Orthorhombic CaNi7Cd2In4 from first principles

The starting structure is that of EuNi7In6 (Ibam), with Eu replaced by Ca, and the In on one of its sites replaced by Cd.

VASP relaxed the atoms and the lattice in PBE, with PBE PAW potentials (Ca_pv, Ni_pv, Cd, In_d), a 520 eV cutoff, Gaussian smearing of 0.1 eV and 4×4×4 k-points along the computed cell's own vectors. The spins are collinear and spin–orbit coupling is left out, so no moment has an orbital part. An atom's moment is the part within a sphere round it, so the atoms' moments needn't add up to the cell's.

Computing times, on virtual CPUs of a shared server
Method | k-points | Work | Runs | Total CPU time
PBE (VASP) | 4×4×4 | 1 cell of 28 atoms, relaxed | 5 | 14 h
A total includes any relaxation, mostly from another method's geometry, and further runs for band edges, spin states, other properties or references, whose cells and meshes can differ.

The PBE formation energy is against the pure elements, each relaxed by the same method, and has no fitted corrections. In a test on known compounds, such values lay typically 0.05 eV per atom from measured enthalpies, and over 0.18 in one case of ten. It doesn't show whether the crystal is stable against other compounds.

Property | Method and value
Net spin moment of the 28-atom cell | PBE gives 0.00 μB
Formation energy | PBE gives −0.165 eV/atom
Volume | PBE gives 16.79 Å³ per atom

In PBE the state given has no atom with a moment of 0.1 μB or more, and no gap or one of under 0.1 eV. Its spins started with sizes of 1.5 μB on Ni. The crystal was first relaxed from a start with parallel spins, and two other patterns of signs were then tried at that geometry. Both ended with much the same moments as the first. An order that wasn't tried may lie lower. The relaxation kept the symmetry of the atoms and their starting spins. Any distortions of under 0.02 Å were then averaged out.

The crystal is orthorhombic, Ibam (No. 72), with a = 8.042 Å, b = 9.374 Å, c = 12.473 Å. These and the sites are of the conventional cell, and the computed one has 28 atoms.

Element | Site | Position | Spin moment in PBE (μB)
Ca | 4b | 0, 1/2, 1/4 | 0.00
Ni | 8j | 0.0782, 0.2513, 0 | 0.00
Ni | 16k | 0.1216, 0.0863, 0.1719 | 0.00
Ni | 4c | 0, 0, 0 | 0.00
Cd | 8j | 0.3326, 0.0418, 0 | 0.00
In | 16k | 0.1771, 0.1934, 0.3617 | 0.00